Computed properties of VCrMo2C2N2 (P-3m1)

This crystal was derived from CrMoCN (P-3m1; itself made from MoN by substitution) by making a 2 + 2 superlattice of Cr and Ti (0001) planes, then replacing Ti by V.

r2SCAN: meta-GGA DFT (VASP), gave the structure
PBEsol: plane-wave DFT (Quantum ESPRESSO), relaxed for itself
MACE-MPA-0: machine-learned potential, relaxed for itself

Computing times, on virtual CPUs of a shared Intel Xeon server
Method | k-points | One run
r2SCAN (VASP) | 13×13×2 | not given
PBEsol (Quantum ESPRESSO) | 13×13×2 | 4 min on 8 CPUs
MACE-MPA-0 | n/a | under 1 s on 1 CPU
One run is the wall time to compute the 16-atom cell from scratch, at fixed geometry with those k-points, plus any analysis of its bands, orbitals and charges, which differs between methods.

The properties listed below are for a state with no moment on Cr. The formation energy's elemental references include diamond-cubic C. The density of states is a broadened average over interpolated bands, and can be 20% or more from the value at the Fermi level itself.

Property | Method and value
Formation energy (eV/atom) | r2SCAN gives −0.392, PBEsol gives −0.494, MACE-MPA-0 gives −0.299
Volume per atom (Å³) | r2SCAN gives 9.36, PBEsol gives 9.14, MACE-MPA-0 gives 9.47
Bulk modulus (GPa) | MACE-MPA-0 gives 391
Density of states within 0.4 eV of E_F (states/eV per atom) | r2SCAN gives 0.39, PBEsol gives 0.39

It has no band gap in r2SCAN, and the states at the Fermi level are mainly Mo d, V d and Cr d.

At 0 K, MACE-MPA-0 finds no imaginary vibration in a supercell of 64 atoms.

data_VCrMo2C2N2
_symmetry_space_group_name_H-M 'P-3m1'
_symmetry_Int_Tables_number 164
_cell_length_a 2.806
_cell_length_b 2.806
_cell_length_c 21.981
_cell_angle_alpha 90
_cell_angle_beta 90
_cell_angle_gamma 120
loop_
_atom_site_label
_atom_site_fract_x
_atom_site_fract_y
_atom_site_fract_z
C1 0.3333 0.6667 0.186
C2 0.6667 0.3333 0.3206
N1 0.3333 0.6667 0.0657
N2 0.6667 0.3333 0.4344
V1 0 0 0.1251
Cr1 0 0 0.3766
Mo1 0 0 0
Mo2 0 0 0.5
Mo3 0 0 0.2514